Relaxed structures: Ti5RuFe4

In Ti5RuFe4, every Ti atom was replaced by V, Mn or Zr. Each began in the structure of Ti5RuFe4, and the atoms and the lattice relaxed within its symmetry.

Zr5RuFe4 (P4/mmm), held on the lattice of Ti5RuFe4, relaxed in PBEsol (VASP):
{"group": "P4/mmm", "cell": {"a": 2.946, "c": 14.693}, "sites": [["Fe", "2h", 0.5, 0.5, 0.0982], ["Fe", "2h", 0.5, 0.5, 0.2953], ["Ru", "1d", 0.5, 0.5, 0.5], ["Zr", "1a", 0, 0, 0], ["Zr", "2g", 0, 0, 0.1965], ["Zr", "2g", 0, 0, 0.3933]]}
